Relaxed structures: KC2N2I

In KC2N2I, a fraction x of the I atoms was replaced by Br. Every composition used one cell of 12 atoms with 2 of these sites, and the atoms and the lattice relaxed.

KC2N2I (C2/m), relaxed in r2SCAN (VASP):
{"group": "C2/m", "cell": {"a": 7.36, "b": 4.519, "c": 9.03, "beta": 93.35}, "sites": [["C", "4i", 0.1167, 0.5, 0.2724], ["I", "2d", 0, 0.5, 0.5], ["K", "2a", 0, 0, 0], ["N", "4i", 0.1732, 0.5, 0.1541]]}

K2C4N4IBr (C2/m), relaxed in r2SCAN (VASP):
{"group": "C2/m", "cell": {"a": 19.094, "b": 4.48, "c": 7.251, "beta": 109.94}, "sites": [["Br", "2b", 0, 0.5, 0], ["C", "4i", 0.1066, 0.5, 0.2183], ["C", "4i", 0.1159, 0, 0.7287], ["I", "2c", 0, 0, 0.5], ["K", "4i", 0.247, 0, 0.2521], ["N", "4i", 0.1662, 0.5, 0.3369], ["N", "4i", 0.1765, 0, 0.842]]}

KC2N2Br (C2/m), relaxed in r2SCAN (VASP):
{"group": "C2/m", "cell": {"a": 7.171, "b": 4.429, "c": 8.848, "beta": 92.72}, "sites": [["Br", "2d", 0, 0.5, 0.5], ["C", "4i", 0.1121, 0.5, 0.2845], ["K", "2a", 0, 0, 0], ["N", "4i", 0.1693, 0.5, 0.1629]]}

KC2N2Br (C2/m), relaxed in PBEsol (VASP):
{"group": "C2/m", "cell": {"a": 7.278, "b": 4.418, "c": 9.023, "beta": 92.01}, "sites": [["Br", "2d", 0, 0.5, 0.5], ["C", "4i", 0.1031, 0.5, 0.7196], ["K", "2a", 0, 0, 0], ["N", "4i", 0.1564, 0.5, 0.844]]}
